Relaxed structures: HfZr2N3

The Zr and Hf atoms of HfZr2N3 were arranged in different patterns on the sites that they share. All patterns used one cell of 12 atoms with 6 of these sites, and the atoms and the lattice relaxed.

HfZr2N3 (C2/m), Immm order, relaxed in PBEsol (VASP):
{"group": "C2/m", "cell": {"a": 5.547, "b": 9.637, "c": 3.202, "beta": 125.24}, "sites": [["Hf", "2d", 0, 0.5, 0.5], ["N", "2a", 0, 0, 0], ["N", "4g", 0, 0.3389, 0], ["Zr", "4h", 0, 0.1683, 0.5]]}

HfZr2N3 (C2/m), C2/m order, relaxed in PBEsol (VASP):
{"group": "C2/m", "cell": {"a": 5.549, "b": 9.616, "c": 5.556, "beta": 109.41}, "sites": [["Hf", "4h", 0, 0.1664, 0.5], ["N", "4i", 0.2418, 0, 0.7425], ["N", "8j", 0.2497, 0.1694, 0.2569], ["Zr", "2a", 0, 0, 0], ["Zr", "2d", 0, 0.5, 0.5], ["Zr", "4g", 0, 0.3344, 0]]}
